Relaxed structures: Ca2MgPd3Sb4

In Ca2MgPd3Sb4, one Ca atom in 8 was replaced by Sc, Y or Cd. All runs used one cell of 40 atoms, in which the atoms and the lattice relaxed.

Ca2MgPd3Sb4 (P-4m2), relaxed in r2SCAN:
{"group": "P-4m2", "cell": {"a": 4.416, "c": 11.885}, "sites": [["Ca", "2g", 0, 0.5, 0.2498], ["Mg", "1a", 0, 0, 0], ["Pd", "1b", 0.5, 0.5, 0], ["Pd", "2g", 0, 0.5, 0.6345], ["Sb", "1c", 0.5, 0.5, 0.5], ["Sb", "1d", 0, 0, 0.5], ["Sb", "2g", 0, 0.5, 0.855]]}

Ca2MgPd3Sb4 (P-4m2), relaxed in PBEsol:
{"group": "P-4m2", "cell": {"a": 4.378, "c": 11.811}, "sites": [["Ca", "2g", 0, 0.5, 0.2494], ["Mg", "1a", 0, 0, 0], ["Pd", "1b", 0.5, 0.5, 0], ["Pd", "2g", 0, 0.5, 0.6353], ["Sb", "1c", 0.5, 0.5, 0.5], ["Sb", "1d", 0, 0, 0.5], ["Sb", "2g", 0, 0.5, 0.8548]]}

Ca2MgPd3Sb4 (P-4m2), relaxed in HSE06:
{"group": "P-4m2", "cell": {"a": 4.387, "c": 11.986}, "sites": [["Ca", "2g", 0, 0.5, 0.248], ["Mg", "1a", 0, 0, 0], ["Pd", "1b", 0.5, 0.5, 0], ["Pd", "2g", 0, 0.5, 0.6361], ["Sb", "1c", 0.5, 0.5, 0.5], ["Sb", "1d", 0, 0, 0.5], ["Sb", "2g", 0, 0.5, 0.8548]]}

Sc substituting for Ca in Ca2MgPd3Sb4 (P-4m2), 1 in 8, relaxed in r2SCAN:
40
Lattice="0 8.8552 0 -8.6994 0 0 4.3497 4.4276 11.94" pbc="T T T"
Mg -4.35 0.029 0.034
Pd -6.631 2.214 0.026
Pd -2.068 2.214 0.026
Mg -4.35 4.399 0.034
Pd -6.554 6.641 0.087
Pd -2.145 6.641 0.087
Sb -6.567 4.378 1.756
Sb -2.132 4.378 1.756
Sb -6.567 8.904 1.756
Sb -2.132 8.904 1.756
Sc 0 2.214 2.571
Ca -4.35 2.214 3.03
Ca -4.35 6.641 2.981
Ca 0 6.641 2.952
Pd -6.62 4.339 4.356
Pd -2.079 4.339 4.356
Pd -6.62 8.944 4.356
Pd -2.079 8.944 4.356
Sb -4.35 4.409 5.931
Sb -6.549 6.641 5.866
Sb -2.151 6.641 5.866
Sb -4.35 8.874 5.931
Sb -2.152 11.069 6.013
Sb 2.152 11.069 6.013
Sb 0 4.415 6.074
Sb 0 8.868 6.074
Pd -4.35 6.641 7.486
Pd 0 6.641 7.617
Pd -4.35 11.069 7.601
Pd 0 11.069 7.698
Ca -2.167 4.426 8.955
Ca 2.167 4.426 8.955
Ca -2.167 8.856 8.955
Ca 2.167 8.856 8.955
Sb -4.35 6.641 10.12
Sb 0 6.641 10.242
Sb -4.35 11.069 10.22
Sb 0 11.069 10.306
Mg -4.35 4.448 11.883
Mg -4.35 8.835 11.883

Sc substituting for Ca in Ca2MgPd3Sb4 (P-4m2), 1 in 8, relaxed in PBEsol:
40
Lattice="0 8.7955 0 -8.6048 0 0 4.3024 4.3977 11.8666" pbc="T T T"
Mg -4.302 0.034 0.032
Pd -6.532 2.199 0.01
Pd -2.073 2.199 0.01
Mg -4.302 4.364 0.032
Pd -6.483 6.597 0.095
Pd -2.122 6.597 0.095
Sb -6.498 4.342 1.745
Sb -2.107 4.342 1.745
Sb -6.498 8.851 1.745
Sb -2.107 8.851 1.745
Sc 0 2.199 2.649
Ca -4.302 6.597 2.944
Ca 0 6.597 2.923
Ca -4.302 2.199 3.002
Pd -6.551 4.308 4.319
Pd -2.054 4.308 4.319
Pd -6.551 8.885 4.319
Pd -2.054 8.885 4.319
Sb -6.476 6.597 5.813
Sb -2.129 6.597 5.813
Sb -4.302 4.379 5.899
Sb -4.302 8.814 5.899
Sb 0 4.384 6.045
Sb 0 8.81 6.045
Sb -2.128 10.994 5.969
Sb 2.128 10.994 5.969
Pd -4.302 6.597 7.449
Pd 0 6.597 7.573
Pd -4.302 10.994 7.569
Pd 0 10.994 7.664
Ca -2.146 4.395 8.898
Ca 2.146 4.395 8.898
Ca -2.146 8.798 8.898
Ca 2.146 8.798 8.898
Sb -4.302 6.597 10.053
Sb 0 6.597 10.167
Sb -4.302 10.994 10.163
Sb 0 10.994 10.247
Mg -4.302 4.428 11.81
Mg -4.302 8.765 11.81

Sc substituting for Ca in Ca2MgPd3Sb4 (P-4m2), 1 in 8, relaxed in HSE06:
40
Lattice="0 8.7944 0 -8.6492 0 0 4.3246 4.3972 12.03" pbc="T T T"
Mg -4.325 0.036 0.036
Pd -6.58 2.199 0.006
Pd -2.069 2.199 0.006
Mg -4.325 4.362 0.036
Pd -6.514 6.596 0.09
Pd -2.135 6.596 0.09
Sb -6.533 4.336 1.769
Sb -2.116 4.336 1.769
Sb -6.533 8.855 1.769
Sb -2.116 8.855 1.769
Sc 0 2.199 2.619
Ca -4.325 2.199 3.036
Ca -4.325 6.596 2.972
Ca 0 6.596 2.957
Pd -6.599 4.289 4.37
Pd -2.051 4.289 4.37
Pd -6.599 8.902 4.37
Pd -2.051 8.902 4.37
Sb -6.509 6.596 5.907
Sb -2.14 6.596 5.907
Sb -4.325 4.378 5.969
Sb -4.325 8.813 5.969
Sb 0 4.383 6.118
Sb 0 8.808 6.118
Sb -2.143 10.993 6.074
Sb 2.143 10.993 6.074
Pd -4.325 6.596 7.555
Pd 0 6.596 7.682
Pd -4.325 10.993 7.683
Pd 0 10.993 7.774
Ca -2.155 4.396 9.042
Ca 2.155 4.396 9.042
Ca -2.155 8.796 9.042
Ca 2.155 8.796 9.042
Sb -4.325 6.596 10.192
Sb 0 6.596 10.309
Sb -4.325 10.993 10.302
Sb 0 10.993 10.385
Mg -4.325 4.42 11.974
Mg -4.325 8.771 11.974

Y substituting for Ca in Ca2MgPd3Sb4 (P-4m2), 1 in 8, relaxed in r2SCAN:
40
Lattice="0 8.8587 0 -8.7573 0 0 4.3787 4.4294 11.9072" pbc="T T T"
Mg -4.379 0.02 0.012
Pd -6.633 2.215 0.024
Pd -2.124 2.215 0.024
Mg -4.379 4.41 0.012
Pd -6.593 6.644 0.045
Pd -2.164 6.644 0.045
Sb -6.587 4.408 1.734
Sb -2.17 4.408 1.734
Sb -6.587 8.88 1.734
Sb -2.17 8.88 1.734
Y 0 2.215 2.895
Ca 0 6.644 2.949
Ca -4.379 2.215 2.994
Ca -4.379 6.644 2.981
Pd -6.632 4.367 4.34
Pd -2.125 4.367 4.34
Pd -6.632 8.921 4.34
Pd -2.125 8.921 4.34
Sb -4.379 4.421 5.924
Sb -6.58 6.644 5.882
Sb -2.177 6.644 5.882
Sb -4.379 8.867 5.924
Sb 0 4.416 6.011
Sb 0 8.872 6.011
Sb -2.173 11.073 5.974
Sb 2.173 11.073 5.974
Pd -4.379 6.644 7.499
Pd 0 6.644 7.575
Pd -4.379 11.073 7.567
Pd 0 11.073 7.632
Ca -2.187 4.43 8.926
Ca 2.187 4.43 8.926
Ca -2.187 8.859 8.926
Ca 2.187 8.859 8.926
Sb -4.379 6.644 10.125
Sb 0 6.644 10.197
Sb -4.379 11.073 10.186
Sb 0 11.073 10.24
Mg -4.379 4.449 11.873
Mg -4.379 8.839 11.873

Y substituting for Ca in Ca2MgPd3Sb4 (P-4m2), 1 in 8, relaxed in PBEsol:
40
Lattice="0 8.8105 0 -8.6534 0 0 4.3267 4.4053 11.8359" pbc="T T T"
Mg -4.327 0.02 0.009
Pd -6.544 2.203 0.025
Pd -2.11 2.203 0.025
Mg -4.327 4.386 0.009
Pd -6.513 6.608 0.05
Pd -2.14 6.608 0.05
Sb -6.509 4.384 1.726
Sb -2.144 4.384 1.726
Sb -6.509 8.832 1.726
Sb -2.144 8.832 1.726
Y 0 2.203 2.884
Ca 0 6.608 2.924
Ca -4.327 2.203 2.967
Ca -4.327 6.608 2.951
Pd -6.55 4.349 4.307
Pd -2.103 4.349 4.307
Pd -6.55 8.866 4.307
Pd -2.103 8.866 4.307
Sb -6.501 6.608 5.836
Sb -2.152 6.608 5.836
Sb -4.327 4.398 5.902
Sb -4.327 8.818 5.902
Sb -2.145 11.013 5.923
Sb 2.145 11.013 5.923
Sb 0 4.393 5.987
Sb 0 8.823 5.987
Pd -4.327 6.608 7.47
Pd 0 6.608 7.54
Pd -4.327 11.013 7.532
Pd 0 11.013 7.596
Ca -2.162 4.405 8.871
Ca 2.162 4.405 8.871
Ca -2.162 8.811 8.871
Ca 2.162 8.811 8.871
Sb -4.327 6.608 10.067
Sb 0 6.608 10.134
Sb -4.327 11.013 10.125
Sb 0 11.013 10.179
Mg -4.327 4.425 11.8
Mg -4.327 8.79 11.8

Y substituting for Ca in Ca2MgPd3Sb4 (P-4m2), 1 in 8, relaxed in HSE06:
40
Lattice="0 8.8204 0 -8.6914 0 0 4.3457 4.4102 11.9928" pbc="T T T"
Mg -4.346 0.019 0.012
Pd -6.578 2.205 0.02
Pd -2.114 2.205 0.02
Mg -4.346 4.391 0.012
Pd -6.541 6.615 0.047
Pd -2.151 6.615 0.047
Sb -6.539 4.385 1.75
Sb -2.153 4.385 1.75
Sb -6.539 8.846 1.75
Sb -2.153 8.846 1.75
Y 0 2.205 2.887
Ca 0 6.615 2.947
Ca -4.346 2.205 2.991
Ca -4.346 6.615 2.971
Pd -6.587 4.345 4.358
Pd -2.104 4.345 4.358
Pd -6.587 8.885 4.358
Pd -2.104 8.885 4.358
Sb -6.529 6.615 5.918
Sb -2.162 6.615 5.918
Sb -4.346 4.403 5.974
Sb -4.346 8.828 5.974
Sb -2.158 11.025 6.011
Sb 2.158 11.025 6.011
Sb 0 4.398 6.059
Sb 0 8.833 6.059
Pd -4.346 6.615 7.572
Pd 0 6.615 7.647
Pd -4.346 11.025 7.64
Pd 0 11.025 7.7
Ca -2.17 4.41 9.01
Ca 2.17 4.41 9.01
Ca -2.17 8.82 9.01
Ca 2.17 8.82 9.01
Sb -4.346 6.615 10.201
Sb 0 6.615 10.271
Sb -4.346 11.025 10.262
Sb 0 11.025 10.311
Mg -4.346 4.429 11.958
Mg -4.346 8.802 11.958

Cd substituting for Ca in Ca2MgPd3Sb4 (P-4m2), 1 in 8, relaxed in r2SCAN:
40
Lattice="0 8.7243 0 -8.8325 0 0 4.4162 4.3622 11.9947" pbc="T T T"
Mg -4.416 0.08 0.02
Mg -4.416 4.282 0.02
Pd -6.602 6.543 0.082
Pd -2.23 6.543 0.082
Sb -6.65 4.292 1.714
Sb -2.183 4.292 1.714
Sb -6.65 8.795 1.714
Sb -2.183 8.795 1.714
Ca -4.416 6.543 2.897
Ca 0 6.543 2.924
Ca -4.416 2.181 3.015
Cd 0 2.181 3.417
Pd -6.778 4.167 4.338
Pd -2.054 4.167 4.338
Pd -6.778 8.919 4.338
Pd -2.054 8.919 4.338
Sb -6.652 6.543 5.83
Sb -2.181 6.543 5.83
Sb -4.416 4.316 5.866
Sb -4.416 8.77 5.866
Sb 0 4.337 6.107
Sb 0 8.75 6.107
Sb -2.215 10.905 6.217
Sb 2.216 10.905 6.217
Pd -4.416 6.543 7.414
Pd 0 6.543 7.568
Pd -4.416 10.905 7.719
Pd 0 10.905 7.776
Ca -2.221 4.357 9.028
Ca 2.221 4.357 9.028
Ca -2.221 8.73 9.028
Ca 2.221 8.73 9.028
Sb -4.416 6.543 10.085
Sb 0 6.543 10.17
Sb -4.416 10.905 10.346
Sb 0 10.905 10.373
Pd -2.183 6.543 11.836
Pd 2.183 6.543 11.836
Mg -4.416 4.487 11.978
Mg -4.416 8.6 11.978

Cd substituting for Ca in Ca2MgPd3Sb4 (P-4m2), 1 in 8, relaxed in PBEsol:
40
Lattice="0 8.6118 0 -8.794 0 0 4.397 4.3059 11.9236" pbc="T T T"
Mg -4.397 0.082 0.027
Mg -4.397 4.224 0.027
Pd -6.581 6.459 0.077
Pd -2.213 6.459 0.077
Sb -6.626 4.227 1.705
Sb -2.168 4.227 1.705
Sb -6.626 8.691 1.705
Sb -2.168 8.691 1.705
Ca -4.397 6.459 2.884
Ca 0 6.459 2.911
Ca -4.397 2.153 3.001
Cd 0 2.153 3.424
Pd -6.722 4.124 4.305
Pd -2.072 4.124 4.305
Pd -6.722 8.794 4.305
Pd -2.072 8.794 4.305
Sb -4.397 4.259 5.82
Sb -6.617 6.459 5.809
Sb -2.177 6.459 5.809
Sb -4.397 8.659 5.82
Sb 0 4.276 6.04
Sb 0 8.641 6.04
Sb -2.206 10.765 6.188
Sb 2.206 10.765 6.188
Pd -4.397 6.459 7.387
Pd 0 6.459 7.524
Pd -4.397 10.765 7.686
Pd 0 10.765 7.735
Ca -2.209 4.299 8.98
Ca 2.209 4.299 8.98
Ca -2.209 8.619 8.98
Ca 2.209 8.619 8.98
Sb -4.397 6.459 10.019
Sb 0 6.459 10.098
Sb -4.397 10.765 10.284
Sb 0 10.765 10.31
Pd -2.17 6.459 11.756
Pd 2.17 6.459 11.756
Mg -4.397 4.431 11.908
Mg -4.397 8.487 11.908

Cd substituting for Ca in Ca2MgPd3Sb4 (P-4m2), 1 in 8, relaxed in HSE06:
40
Lattice="0 8.6636 0 -8.7879 0 0 4.394 4.3318 12.0787" pbc="T T T"
Mg -4.394 0.076 0.023
Mg -4.394 4.256 0.023
Pd -6.577 6.498 0.071
Pd -2.21 6.498 0.071
Sb -6.623 4.258 1.731
Sb -2.165 4.258 1.731
Sb -6.623 8.738 1.731
Sb -2.165 8.738 1.731
Ca -4.394 6.498 2.923
Ca 0 6.498 2.942
Ca -4.394 2.166 3.03
Cd 0 2.166 3.4
Pd -6.734 4.163 4.354
Pd -2.054 4.163 4.354
Pd -6.734 8.832 4.354
Pd -2.054 8.832 4.354
Sb -4.394 4.294 5.918
Sb -6.613 6.498 5.902
Sb -2.175 6.498 5.902
Sb -4.394 8.701 5.918
Sb 0 4.311 6.131
Sb 0 8.684 6.131
Sb -2.203 10.829 6.228
Sb 2.203 10.829 6.228
Pd -4.394 6.498 7.514
Pd 0 6.498 7.645
Pd -4.394 10.829 7.767
Pd 0 10.829 7.827
Ca -2.207 4.328 9.099
Ca 2.207 4.328 9.099
Ca -2.207 8.667 9.099
Ca 2.207 8.667 9.099
Sb -4.394 6.498 10.179
Sb 0 6.498 10.247
Sb -4.394 10.829 10.395
Sb 0 10.829 10.432
Pd -2.165 6.498 11.938
Pd 2.165 6.498 11.938
Mg -4.394 4.436 12.057
Mg -4.394 8.56 12.057
